Crystal record: FeTi2Si2 (Immm)

The starting structure is a calculated one from the Alexandria database (agm005950777).

Structure relaxed by r2SCAN in our DFT code. Relaxed separately: the hybrid HSE06 (our DFT code), PBEsol (our DFT code) and the machine-learned potential PET-OMat-S.

Computing times, on virtual CPUs of a shared Intel Xeon server
Method | k-points | One run
r2SCAN (our DFT code) | 12×12×12 | 2.7 min on 1 CPU
r2SCAN (VASP) | 12×12×12 | not given
PBEsol (our DFT code) | 12×12×12 | 1.7 min on 1 CPU
r2SCAN+rVV10 (our DFT code) | 12×12×12 | 88 s on 1 CPU
MS0 (VASP) | 12×12×12 | not given
HSE06 (our DFT code) | 10×10×10 | 94 s on 6 CPUs
PET-OMat-S | n/a | under 1 s on 1 CPU
PBEsol+DMFT (w2dynamics) | 10×10×10 | not given
One run is the wall time to compute the 5-atom cell from scratch, at fixed geometry with those k-points, plus any analysis of its bands, orbitals and charges, which differs between methods. DMFT's k-points and times are for primitive cells, which can have fewer atoms, and one run covers its bands and all the iterations of its loop.

The properties listed below are for a state with no moment on Fe. HSE06 tends to make a metal's bands too wide and its moments too large, so a GGA is often nearer to measurement. The density of states is a broadened average over interpolated bands, and can be 20% or more from the value at the Fermi level itself. The k-mesh alone can make changes of about 3% in the density of states, so its trend here is hardly resolved.

data_FeTi2Si2
_symmetry_space_group_name_H-M 'Immm'
_symmetry_Int_Tables_number 71
_cell_length_a 3.632
_cell_length_b 4.953
_cell_length_c 7.616
_cell_angle_alpha 90
_cell_angle_beta 90
_cell_angle_gamma 90
loop_
_atom_site_label
_atom_site_fract_x
_atom_site_fract_y
_atom_site_fract_z
Si1 0 0.2627 0
Ti1 0 0 0.2958
Fe1 0.5 0 0

At 0 K, PBEsol finds no imaginary vibration at the zone centre.

Property | Method and value
Formation energy (eV/atom) | r2SCAN gives −0.613, HSE06 gives −0.441, PBEsol gives −0.770, PET-OMat-S gives −0.690
Volume per atom (Å³) | r2SCAN gives 13.70, HSE06 gives 13.51, PBEsol gives 13.53, PET-OMat-S gives 13.96
Bulk modulus (GPa) | PET-OMat-S gives 162
Density of states at E_F (states/eV per atom) | r2SCAN gives 0.68, HSE06 gives 0.50, PBEsol gives 0.72
Highest phonon at Γ (cm⁻¹) | PBEsol gives 504, PET-OMat-S gives 475

It has no band gap in r2SCAN, and the states at the Fermi level are mainly Ti d and Fe d. It has none in HSE06 either. Dynamical mean-field theory (PBEsol+DMFT in w2dynamics; U = 6.6 eV and J = 0.82 eV on Fe d; U = 3.7 eV and J = 0.57 eV on Ti d) describes the paramagnet at 600 K. Such results depend on U and J. The paramagnet is a Fermi liquid. It has a mass enhancement of 1.3 and no large unscreened d moment.